Relaxed structures: Hg4S3Se

In Hg4S3Se, one Se atom in 6 (site 2 of 2) was replaced by Cl, Sb or Te. All runs used one cell of 48 atoms, in which the atoms and the lattice relaxed.

Hg4S3Se (P3m1), relaxed in r2SCAN+D3(BJ):
{"group": "P3m1", "cell": {"a": 4.211, "c": 27.594}, "sites": [["Hg", "1b", "1/3", "2/3", 0.2444], ["Hg", "1b", "1/3", "2/3", 0.4999], ["Hg", "1b", "1/3", "2/3", 0.7559], ["Hg", "1b", "1/3", "2/3", 0.9999], ["Hg", "1c", "2/3", "1/3", 0.1221], ["Hg", "1c", "2/3", "1/3", 0.3781], ["Hg", "1c", "2/3", "1/3", 0.6223], ["Hg", "1c", "2/3", "1/3", 0.8777], ["S", "1b", "1/3", "2/3", 0.0929], ["S", "1b", "1/3", "2/3", 0.5928], ["S", "1b", "1/3", "2/3", 0.8479], ["S", "1c", "2/3", "1/3", 0.2153], ["S", "1c", "2/3", "1/3", 0.4703], ["S", "1c", "2/3", "1/3", 0.9704], ["Se", "1b", "1/3", "2/3", 0.3412], ["Se", "1c", "2/3", "1/3", 0.7189]]}

Hg4S3Se (P3m1), relaxed in HISS:
{"group": "P3m1", "cell": {"a": 4.202, "c": 27.428}, "sites": [["Hg", "1b", "1/3", "2/3", 0.0003], ["Hg", "1b", "1/3", "2/3", 0.245], ["Hg", "1b", "1/3", "2/3", 0.5003], ["Hg", "1b", "1/3", "2/3", 0.755], ["Hg", "1c", "2/3", "1/3", 0.1229], ["Hg", "1c", "2/3", "1/3", 0.3775], ["Hg", "1c", "2/3", "1/3", 0.6225], ["Hg", "1c", "2/3", "1/3", 0.8777], ["S", "1b", "1/3", "2/3", 0.1521], ["S", "1b", "1/3", "2/3", 0.4071], ["S", "1b", "1/3", "2/3", 0.907], ["S", "1c", "2/3", "1/3", 0.0295], ["S", "1c", "2/3", "1/3", 0.5296], ["S", "1c", "2/3", "1/3", 0.7845], ["Se", "1b", "1/3", "2/3", 0.6582], ["Se", "1c", "2/3", "1/3", 0.2807]]}

Cl substituting for Se (site 2 of 2) in Hg4S3Se (P3m1), 1 in 6, relaxed in r2SCAN:
{"group": "P31m", "cell": {"a": 7.372, "c": 27.691}, "sites": [["Cl", "1a", 0, 0, 0.2778], ["Hg", "1a", 0, 0, 0.1226], ["Hg", "1a", 0, 0, 0.3886], ["Hg", "1a", 0, 0, 0.6237], ["Hg", "1a", 0, 0, 0.8762], ["Hg", "2b", "1/3", "2/3", 0.1199], ["Hg", "2b", "1/3", "2/3", 0.3848], ["Hg", "2b", "1/3", "2/3", 0.6222], ["Hg", "2b", "1/3", "2/3", 0.8771], ["Hg", "3c", 0, 0.6325, 0.2413], ["Hg", "3c", 0, 0.6659, 0.7553], ["Hg", "3c", 0, 0.6675, 0.5038], ["Hg", "3c", 0, 0.6689, 0.9986], ["S", "1a", 0, 0, 0.0299], ["S", "1a", 0, 0, 0.5292], ["S", "1a", 0, 0, 0.7831], ["S", "2b", "1/3", "2/3", 0.028], ["S", "2b", "1/3", "2/3", 0.5283], ["S", "2b", "1/3", "2/3", 0.7837], ["S", "3c", 0, 0.6665, 0.1515], ["S", "3c", 0, 0.667, 0.4067], ["S", "3c", 0, 0.6673, 0.9059], ["Se", "2b", "1/3", "2/3", 0.2843], ["Se", "3c", 0, 0.6656, 0.6576]]}

Cl substituting for Se (site 2 of 2) in Hg4S3Se (P3m1), 1 in 6, relaxed in PBEsol:
{"group": "P31m", "cell": {"a": 7.304, "c": 27.446}, "sites": [["Cl", "1a", 0, 0, 0.2781], ["Hg", "1a", 0, 0, 0.1217], ["Hg", "1a", 0, 0, 0.3895], ["Hg", "1a", 0, 0, 0.6229], ["Hg", "1a", 0, 0, 0.8767], ["Hg", "2b", "1/3", "2/3", 0.1204], ["Hg", "2b", "1/3", "2/3", 0.3837], ["Hg", "2b", "1/3", "2/3", 0.6223], ["Hg", "2b", "1/3", "2/3", 0.877], ["Hg", "3c", 0, 0.6379, 0.2414], ["Hg", "3c", 0, 0.6664, 0.7554], ["Hg", "3c", 0, 0.6668, 0.5035], ["Hg", "3c", 0, 0.6676, 0.9988], ["S", "1a", 0, 0, 0.0292], ["S", "1a", 0, 0, 0.5289], ["S", "1a", 0, 0, 0.7835], ["S", "2b", "1/3", "2/3", 0.0282], ["S", "2b", "1/3", "2/3", 0.5286], ["S", "2b", "1/3", "2/3", 0.7837], ["S", "3c", 0, 0.6661, 0.4069], ["S", "3c", 0, 0.6669, 0.906], ["S", "3c", 0, 0.6673, 0.1513], ["Se", "2b", "1/3", "2/3", 0.284], ["Se", "3c", 0, 0.6663, 0.6578]]}

Cl substituting for Se (site 2 of 2) in Hg4S3Se (P3m1), 1 in 6, relaxed in r2SCAN+D3(BJ):
{"group": "P31m", "cell": {"a": 7.332, "c": 27.519}, "sites": [["Cl", "1a", 0, 0, 0.7215], ["Hg", "1a", 0, 0, 0.1239], ["Hg", "1a", 0, 0, 0.376], ["Hg", "1a", 0, 0, 0.6134], ["Hg", "1a", 0, 0, 0.8772], ["Hg", "2b", "1/3", "2/3", 0.1229], ["Hg", "2b", "1/3", "2/3", 0.3784], ["Hg", "2b", "1/3", "2/3", 0.6145], ["Hg", "2b", "1/3", "2/3", 0.8799], ["Hg", "3c", 0, 0.3311, 0.0013], ["Hg", "3c", 0, 0.3314, 0.4964], ["Hg", "3c", 0, 0.3343, 0.2448], ["Hg", "3c", 0, 0.3677, 0.7584], ["S", "1a", 0, 0, 0.2171], ["S", "1a", 0, 0, 0.4706], ["S", "1a", 0, 0, 0.97], ["S", "2b", "1/3", "2/3", 0.2163], ["S", "2b", "1/3", "2/3", 0.4723], ["S", "2b", "1/3", "2/3", 0.972], ["S", "3c", 0, 0.3321, 0.5934], ["S", "3c", 0, 0.3326, 0.0941], ["S", "3c", 0, 0.3334, 0.8483], ["Se", "2b", "1/3", "2/3", 0.715], ["Se", "3c", 0, 0.3351, 0.3424]]}

Sb substituting for Se (site 2 of 2) in Hg4S3Se (P3m1), 1 in 6, spin-polarized, relaxed in r2SCAN:
{"group": "P31m", "cell": {"a": 7.333, "c": 27.948}, "sites": [["Hg", "1a", 0, 0, 0.1227], ["Hg", "1a", 0, 0, 0.3795], ["Hg", "1a", 0, 0, 0.6203], ["Hg", "1a", 0, 0, 0.8769], ["Hg", "2b", "1/3", "2/3", 0.1186], ["Hg", "2b", "1/3", "2/3", 0.3794], ["Hg", "2b", "1/3", "2/3", 0.6245], ["Hg", "2b", "1/3", "2/3", 0.8772], ["Hg", "3c", 0, 0.662, 0.5021], ["Hg", "3c", 0, 0.6647, 0.2415], ["Hg", "3c", 0, 0.6668, 0.7557], ["Hg", "3c", 0, 0.6699, 0.9985], ["S", "1a", 0, 0, 0.0299], ["S", "1a", 0, 0, 0.5297], ["S", "1a", 0, 0, 0.7849], ["S", "2b", "1/3", "2/3", 0.0272], ["S", "2b", "1/3", "2/3", 0.5327], ["S", "2b", "1/3", "2/3", 0.7849], ["S", "3c", 0, 0.6624, 0.15], ["S", "3c", 0, 0.6637, 0.41], ["S", "3c", 0, 0.667, 0.9065], ["Sb", "1a", 0, 0, 0.2827], ["Se", "2b", "1/3", "2/3", 0.2813], ["Se", "3c", 0, 0.6698, 0.6596]]}

Sb substituting for Se (site 2 of 2) in Hg4S3Se (P3m1), 1 in 6, spin-polarized, relaxed in PBEsol:
{"group": "P31m", "cell": {"a": 7.267, "c": 27.687}, "sites": [["Hg", "1a", 0, 0, 0.1229], ["Hg", "1a", 0, 0, 0.3794], ["Hg", "1a", 0, 0, 0.6197], ["Hg", "1a", 0, 0, 0.8774], ["Hg", "2b", "1/3", "2/3", 0.1227], ["Hg", "2b", "1/3", "2/3", 0.3758], ["Hg", "2b", "1/3", "2/3", 0.6209], ["Hg", "2b", "1/3", "2/3", 0.8812], ["Hg", "3c", 0, 0.3304, 0.0014], ["Hg", "3c", 0, 0.3332, 0.2442], ["Hg", "3c", 0, 0.3361, 0.7586], ["Hg", "3c", 0, 0.3376, 0.498], ["S", "1a", 0, 0, 0.2151], ["S", "1a", 0, 0, 0.4702], ["S", "1a", 0, 0, 0.9702], ["S", "2b", "1/3", "2/3", 0.2151], ["S", "2b", "1/3", "2/3", 0.4675], ["S", "2b", "1/3", "2/3", 0.9728], ["S", "3c", 0, 0.333, 0.0935], ["S", "3c", 0, 0.3365, 0.5901], ["S", "3c", 0, 0.3374, 0.8501], ["Sb", "1a", 0, 0, 0.7171], ["Se", "2b", "1/3", "2/3", 0.7187], ["Se", "3c", 0, 0.3306, 0.3403]]}

Sb substituting for Se (site 2 of 2) in Hg4S3Se (P3m1), 1 in 6, spin-polarized, relaxed in r2SCAN+D3(BJ):
{"group": "P31m", "cell": {"a": 7.288, "c": 27.817}, "sites": [["Hg", "1a", 0, 0, 0.1231], ["Hg", "1a", 0, 0, 0.3804], ["Hg", "1a", 0, 0, 0.6199], ["Hg", "1a", 0, 0, 0.8769], ["Hg", "2b", "1/3", "2/3", 0.1228], ["Hg", "2b", "1/3", "2/3", 0.3753], ["Hg", "2b", "1/3", "2/3", 0.6211], ["Hg", "2b", "1/3", "2/3", 0.8817], ["Hg", "3c", 0, 0.3295, 0.0015], ["Hg", "3c", 0, 0.3332, 0.2443], ["Hg", "3c", 0, 0.3347, 0.7586], ["Hg", "3c", 0, 0.3388, 0.498], ["S", "1a", 0, 0, 0.2151], ["S", "1a", 0, 0, 0.4707], ["S", "1a", 0, 0, 0.9698], ["S", "2b", "1/3", "2/3", 0.215], ["S", "2b", "1/3", "2/3", 0.4671], ["S", "2b", "1/3", "2/3", 0.9729], ["S", "3c", 0, 0.3329, 0.0935], ["S", "3c", 0, 0.3368, 0.5899], ["S", "3c", 0, 0.338, 0.85], ["Sb", "1a", 0, 0, 0.7169], ["Se", "2b", "1/3", "2/3", 0.7187], ["Se", "3c", 0, 0.3295, 0.3402]]}

Te substituting for Se (site 2 of 2) in Hg4S3Se (P3m1), 1 in 6, relaxed in r2SCAN:
{"group": "P31m", "cell": {"a": 7.353, "c": 27.82}, "sites": [["Hg", "1a", 0, 0, 0.1233], ["Hg", "1a", 0, 0, 0.3829], ["Hg", "1a", 0, 0, 0.6212], ["Hg", "1a", 0, 0, 0.8769], ["Hg", "2b", "1/3", "2/3", 0.1192], ["Hg", "2b", "1/3", "2/3", 0.379], ["Hg", "2b", "1/3", "2/3", 0.6243], ["Hg", "2b", "1/3", "2/3", 0.8774], ["Hg", "3c", 0, 0.6526, 0.2417], ["Hg", "3c", 0, 0.6633, 0.5022], ["Hg", "3c", 0, 0.6666, 0.7556], ["Hg", "3c", 0, 0.6699, 0.9989], ["S", "1a", 0, 0, 0.0301], ["S", "1a", 0, 0, 0.5295], ["S", "1a", 0, 0, 0.7845], ["S", "2b", "1/3", "2/3", 0.0274], ["S", "2b", "1/3", "2/3", 0.5316], ["S", "2b", "1/3", "2/3", 0.7846], ["S", "3c", 0, 0.6633, 0.1503], ["S", "3c", 0, 0.6638, 0.4092], ["S", "3c", 0, 0.6671, 0.9064], ["Se", "2b", "1/3", "2/3", 0.2817], ["Se", "3c", 0, 0.6689, 0.6591], ["Te", "1a", 0, 0, 0.2815]]}

Te substituting for Se (site 2 of 2) in Hg4S3Se (P3m1), 1 in 6, relaxed in PBEsol:
{"group": "P31m", "cell": {"a": 7.288, "c": 27.566}, "sites": [["Hg", "1a", 0, 0, 0.1229], ["Hg", "1a", 0, 0, 0.3784], ["Hg", "1a", 0, 0, 0.6172], ["Hg", "1a", 0, 0, 0.8769], ["Hg", "2b", "1/3", "2/3", 0.1225], ["Hg", "2b", "1/3", "2/3", 0.3761], ["Hg", "2b", "1/3", "2/3", 0.621], ["Hg", "2b", "1/3", "2/3", 0.8806], ["Hg", "3c", 0, 0.3306, 0.001], ["Hg", "3c", 0, 0.3334, 0.2442], ["Hg", "3c", 0, 0.336, 0.4978], ["Hg", "3c", 0, 0.3474, 0.7584], ["S", "1a", 0, 0, 0.2155], ["S", "1a", 0, 0, 0.4703], ["S", "1a", 0, 0, 0.9701], ["S", "2b", "1/3", "2/3", 0.2153], ["S", "2b", "1/3", "2/3", 0.4686], ["S", "2b", "1/3", "2/3", 0.9726], ["S", "3c", 0, 0.3329, 0.0936], ["S", "3c", 0, 0.336, 0.5909], ["S", "3c", 0, 0.3364, 0.8498], ["Se", "2b", "1/3", "2/3", 0.7183], ["Se", "3c", 0, 0.3317, 0.3409], ["Te", "1a", 0, 0, 0.7186]]}

Te substituting for Se (site 2 of 2) in Hg4S3Se (P3m1), 1 in 6, relaxed in r2SCAN+D3(BJ):
{"group": "P31m", "cell": {"a": 7.31, "c": 27.686}, "sites": [["Hg", "1a", 0, 0, 0.1231], ["Hg", "1a", 0, 0, 0.3791], ["Hg", "1a", 0, 0, 0.617], ["Hg", "1a", 0, 0, 0.8764], ["Hg", "2b", "1/3", "2/3", 0.1226], ["Hg", "2b", "1/3", "2/3", 0.3758], ["Hg", "2b", "1/3", "2/3", 0.6211], ["Hg", "2b", "1/3", "2/3", 0.881], ["Hg", "3c", 0, 0.3296, 0.0011], ["Hg", "3c", 0, 0.3334, 0.2444], ["Hg", "3c", 0, 0.337, 0.4978], ["Hg", "3c", 0, 0.3474, 0.7584], ["S", "1a", 0, 0, 0.2155], ["S", "1a", 0, 0, 0.4707], ["S", "1a", 0, 0, 0.9697], ["S", "2b", "1/3", "2/3", 0.2153], ["S", "2b", "1/3", "2/3", 0.4683], ["S", "2b", "1/3", "2/3", 0.9727], ["S", "3c", 0, 0.3328, 0.0936], ["S", "3c", 0, 0.3364, 0.5908], ["S", "3c", 0, 0.3369, 0.8498], ["Se", "2b", "1/3", "2/3", 0.7182], ["Se", "3c", 0, 0.3308, 0.3408], ["Te", "1a", 0, 0, 0.7184]]}

Te substituting for Se (site 2 of 2) in Hg4S3Se (P3m1), 1 in 6, relaxed in HISS:
{"group": "P31m", "cell": {"a": 7.3, "c": 27.514}, "sites": [["Hg", "1a", 0, 0, 0.1229], ["Hg", "1a", 0, 0, 0.3777], ["Hg", "1a", 0, 0, 0.6187], ["Hg", "1a", 0, 0, 0.8761], ["Hg", "2b", "1/3", "2/3", 0.1225], ["Hg", "2b", "1/3", "2/3", 0.376], ["Hg", "2b", "1/3", "2/3", 0.6218], ["Hg", "2b", "1/3", "2/3", 0.8797], ["Hg", "3c", 0, 0.3308, 0.0005], ["Hg", "3c", 0, 0.3334, 0.2448], ["Hg", "3c", 0, 0.3355, 0.4982], ["Hg", "3c", 0, 0.3476, 0.7572], ["S", "1a", 0, 0, 0.2156], ["S", "1a", 0, 0, 0.47], ["S", "1a", 0, 0, 0.9703], ["S", "2b", "1/3", "2/3", 0.2154], ["S", "2b", "1/3", "2/3", 0.4687], ["S", "2b", "1/3", "2/3", 0.9724], ["S", "3c", 0, 0.333, 0.0935], ["S", "3c", 0, 0.3358, 0.5911], ["S", "3c", 0, 0.3363, 0.8498], ["Se", "2b", "1/3", "2/3", 0.7186], ["Se", "3c", 0, 0.3322, 0.3412], ["Te", "1a", 0, 0, 0.7194]]}
